Relaxed structures: Li5V4O8

In Li5V4O8, every V atom was replaced by Nb or Ta. Each began in the structure of Li5V4O8, and the atoms and the lattice relaxed within its symmetry.

Li5V4O8 (F-43m), spin-polarized, not the ground state, relaxed in PBE (VASP):
{"group": "F-43m", "cell": {"a": 8.431}, "sites": [["Li", "4d", 0.25, 0.25, 0.75], ["Li", "16e", 0.1045, 0.1045, 0.8955], ["O", "16e", 0.1212, 0.1212, 0.6212], ["O", "16e", 0.129, 0.129, 0.129], ["V", "16e", 0.1248, 0.1248, 0.3752]]}

Li5Nb4O8 (F-43m), relaxed in PBE (VASP) (doubtful: the cells may differ in a second way, such as a distortion that only some of them made, so their differences needn't come from the stated change):
{"group": "F-43m", "cell": {"a": 8.662}, "sites": [["Li", "4c", 0.25, 0.25, 0.25], ["Li", "16e", 0.1039, 0.1039, 0.3961], ["Nb", "16e", 0.1137, 0.1137, 0.8863], ["O", "16e", 0.1278, 0.1278, 0.6278], ["O", "16e", 0.1326, 0.1326, 0.1326]]}

Li5Nb4O8 (F-43m), held on the lattice of Li5V4O8, relaxed in PBE (VASP) (doubtful: a control may not isolate what it is meant to, or may not be quite as described):
{"group": "F-43m", "cell": {"a": 8.431}, "sites": [["Li", "4c", 0.25, 0.25, 0.25], ["Li", "16e", 0.1069, 0.1069, 0.3931], ["Nb", "16e", 0.1347, 0.1347, 0.8653], ["O", "16e", 0.1152, 0.1152, 0.6152], ["O", "16e", 0.1254, 0.1254, 0.1254]]}
